Crystal record: Bi2RuNiO6 (P4/mmm)

Bi2RuNiO6 was modelled from Bi2RuFeO6 (P2/m; itself made from BiFeO3 by substitution) by replacing Fe by Ni.

Method
We optimised the atoms and lattice with plane-wave r2SCAN in VASP, keeping the symmetry. We then ran LDA+SOC (VASP) on the result. For comparison we relaxed it with PBEsol (VASP).

Computing times, on virtual CPUs of a shared Intel Xeon server
Method | k-points | One run
r2SCAN (VASP) | 9×6×6 | not given
r2SCAN (GPAW) | 9×6×6 | 9.8 min on 8 CPUs
PBEsol (VASP) | 9×6×6 | not given
LDA+SOC (VASP) | 9×6×6 | not given
mTASK (VASP) | 9×6×6 | not given
PBEsol+DMFT (w2dynamics) | 10×6×6 | not given
One run is the wall time to compute the 10-atom cell from scratch, at fixed geometry with those k-points, plus any analysis of its bands, orbitals and charges, which differs between methods. DMFT's k-points and times are for primitive cells, which can have fewer atoms, and one run covers its bands and all the iterations of its loop.

A machine-learned potential finds that this structure, once disturbed, distorts and gains at least 217 meV per atom. r2SCAN tends to overstate a metal's moments. r2SCAN often misses the gap of magnetic compounds like this one. The density of states is a broadened average over interpolated bands, and can be 20% or more from the value at the Fermi level itself. The spins were started parallel, and another order may lie lower.

Properties
Property | Method and value
Formation energy (eV/atom) | r2SCAN gives −0.982
Spin moment per atom (μB) | r2SCAN gives 0.38, PBEsol gives 0.25, LDA+SOC gives 0.18
Volume per atom (Å³) | r2SCAN gives 11.91
Density of states at E_F (states/eV per atom) | r2SCAN gives 0.33, PBEsol gives 0.54, LDA+SOC gives 0.74

It has no band gap in r2SCAN. The hybrid HSE06 in the program VASP has no result, as it failed a test of convergence. Dynamical mean-field theory (PBEsol+DMFT in w2dynamics; U = 8.9 eV and J = 0.93 eV on Ni d; U = 4.8 eV and J = 0.62 eV on Ru d; a static U of 8 eV on O p) describes the paramagnet at 600 K. Such results depend on U and J, and some true Mott insulators stay metals. The paramagnet is a metal whose carriers scatter off the localised d electrons of Ni, so no mass enhancement is given. It has unscreened d moments of up to 1.8 μB.

Stability
At 0 K, the machine-learned potential MACE-MPA-0 finds it unstable, with imaginary vibration at the zone centre (down to 292i cm⁻¹).

Structure
The crystal is tetragonal (P4/mmm). Its primitive cell in fractional coordinates:
a, b, c = 3.882, 5.539, 5.539 Å; α, β, γ = 90°, 90°, 90°
O 0 0 0.5
O 0.5 0.2489 0.7489
O 0.5 0.7511 0.7489
O 0 0.5 0
O 0.5 0.7511 0.2511
O 0.5 0.2489 0.2511
Ni 0.5 0.5 0
Ru 0.5 0 0.5
Bi 0 0 0
Bi 0 0.5 0.5